Relaxed structures: Se

The outermost plane of Se on both faces of a (001) film of Se was replaced by S or Te. The film has 12 atoms in its cell. They relaxed, at the in-plane lattice that an earlier step gave it.

A (001) film of Se, about 11 Å thick, relaxed in rev-vdW-DF2 (VASP):
12
Lattice="3.8355 0 0 -1.9177 6.138 0 0 0 21.5085" pbc="T T F"
Se 2.612 0 6.07
Se 0.242 1.893 6.461
Se 2.159 4.245 6.461
Se 0.523 1.874 8.978
Se 2.441 4.264 8.978
Se 2.037 0 9.23
Se 3.717 0 12.278
Se 1.394 1.874 12.531
Se -0.523 4.264 12.531
Se 1.676 1.893 15.047
Se -0.242 4.245 15.047
Se 3.141 0 15.439

A (001) film of Se, about 11 Å thick, with S for the outermost Se, relaxed in rev-vdW-DF2 (VASP):
12
Lattice="3.8355 0 0 -1.9177 6.138 0 0 0 22.3025" pbc="T T F"
S 2.767 0 6.486
Se 0.214 1.823 6.836
Se 2.132 4.315 6.836
Se 0.465 1.869 9.311
Se 2.383 4.269 9.311
Se 1.991 0 9.607
Se 3.762 0 12.696
Se 1.453 1.869 12.992
Se -0.465 4.269 12.992
Se 1.704 1.823 15.467
Se -0.214 4.315 15.467
S 2.986 0 15.817

A (001) film of Se, about 11 Å thick, with Te for the outermost Se, relaxed in rev-vdW-DF2 (VASP):
12
Lattice="3.8355 0 0 -1.9177 6.138 0 0 0 22.3025" pbc="T T F"
Te 2.489 0 6.354
Se 0.693 2.004 6.788
Se -1.225 4.134 6.788
Se 2.505 0 9.63
Se 0.989 1.897 9.793
Se -0.929 4.241 9.793
Se 0.929 1.897 12.509
Se -0.989 4.241 12.509
Se 3.248 0 12.673
Se 1.225 2.004 15.514
Se -0.693 4.134 15.514
Te 3.264 0 15.949
